Relaxed structures: Ru2CoNiSi4

Biaxial strain was applied to Ru2CoNiSi4 in the (010) plane. Positive strain is tensile. Indices refer to the conventional cell of the ordered crystal (Cmmm). On the tetragonal axes of the simpler crystal in which Co and Ni aren't told apart, (010) is of the type {100}. The atoms and the rest of the lattice relaxed, so that the only stress is the imposed one.

Ru2CoNiSi4 (Cmmm), unstable to distortion according to a learned potential, relaxed in PBEsol (VASP):
{"group": "Cmmm", "cell": {"a": 5.748, "b": 8.067, "c": 4.031}, "sites": [["Co", "2c", 0, 0.5, 0.5], ["Ni", "2d", 0, 0, 0.5], ["Ru", "4i", 0, 0.2547, 0], ["Si", "4f", 0.25, 0.25, 0.5], ["Si", "4g", 0.2472, 0, 0]]}

Ru2CoNiSi4 (Cmmm), +0.5% biaxial strain in the (010) plane, relaxed in r2SCAN (VASP):
{"group": "Cmmm", "cell": {"a": 5.758, "b": 8.028, "c": 4.061}, "sites": [["Co", "2c", 0, 0.5, 0.5], ["Ni", "2d", 0, 0, 0.5], ["Ru", "4i", 0, 0.2564, 0], ["Si", "4f", 0.25, 0.25, 0.5], ["Si", "4g", 0.2445, 0, 0]]}

Ru2CoNiSi4 (Cmmm), +0.5% biaxial strain in the (010) plane, relaxed in PBEsol (VASP):
{"group": "Cmmm", "cell": {"a": 5.776, "b": 8.016, "c": 4.051}, "sites": [["Co", "2c", 0, 0.5, 0.5], ["Ni", "2d", 0, 0, 0.5], ["Ru", "4i", 0, 0.2545, 0], ["Si", "4f", 0.25, 0.25, 0.5], ["Si", "4g", 0.2473, 0, 0]]}

Ru2CoNiSi4 (Cmmm), +1% biaxial strain in the (010) plane, relaxed in r2SCAN (VASP):
{"group": "Cmmm", "cell": {"a": 5.786, "b": 7.976, "c": 4.082}, "sites": [["Co", "2c", 0, 0.5, 0.5], ["Ni", "2d", 0, 0, 0.5], ["Ru", "4i", 0, 0.2563, 0], ["Si", "4f", 0.25, 0.25, 0.5], ["Si", "4g", 0.2442, 0, 0]]}

Ru2CoNiSi4 (Cmmm), +1% biaxial strain in the (010) plane, relaxed in PBEsol (VASP):
{"group": "Cmmm", "cell": {"a": 5.805, "b": 7.968, "c": 4.071}, "sites": [["Co", "2c", 0, 0.5, 0.5], ["Ni", "2d", 0, 0, 0.5], ["Ru", "4i", 0, 0.2543, 0], ["Si", "4f", 0.25, 0.25, 0.5], ["Si", "4g", 0.2473, 0, 0]]}

Ru2CoNiSi4 (Cmmm), +1.5% biaxial strain in the (010) plane, relaxed in r2SCAN (VASP):
{"group": "Cmmm", "cell": {"a": 5.815, "b": 7.927, "c": 4.102}, "sites": [["Co", "2c", 0, 0.5, 0.5], ["Ni", "2d", 0, 0, 0.5], ["Ru", "4i", 0, 0.2563, 0], ["Si", "4f", 0.25, 0.25, 0.5], ["Si", "4g", 0.2438, 0, 0]]}

Ru2CoNiSi4 (Cmmm), +1.5% biaxial strain in the (010) plane, relaxed in PBEsol (VASP):
{"group": "Cmmm", "cell": {"a": 5.834, "b": 7.922, "c": 4.092}, "sites": [["Co", "2c", 0, 0.5, 0.5], ["Ni", "2d", 0, 0, 0.5], ["Ru", "4i", 0, 0.2542, 0], ["Si", "4f", 0.25, 0.25, 0.5], ["Si", "4g", 0.2472, 0, 0]]}

Ru2CoNiSi4 (Cmmm), +1.5% biaxial strain in the (010) plane, other dimensions held, relaxed in r2SCAN (VASP):
{"group": "Cmmm", "cell": {"a": 5.815, "b": 8.083, "c": 4.102}, "sites": [["Co", "2c", 0, 0.5, 0.5], ["Ni", "2d", 0, 0, 0.5], ["Ru", "4i", 0, 0.2565, 0], ["Si", "4f", 0.25, 0.25, 0.5], ["Si", "4g", 0.2447, 0, 0]]}

Ru2CoNiSi4 (Cmmm), +1.5% biaxial strain in the (010) plane, other dimensions held, relaxed in PBEsol (VASP):
{"group": "Cmmm", "cell": {"a": 5.834, "b": 8.067, "c": 4.092}, "sites": [["Co", "2c", 0, 0.5, 0.5], ["Ni", "2d", 0, 0, 0.5], ["Ru", "4i", 0, 0.2545, 0], ["Si", "4f", 0.25, 0.25, 0.5], ["Si", "4g", 0.2476, 0, 0]]}
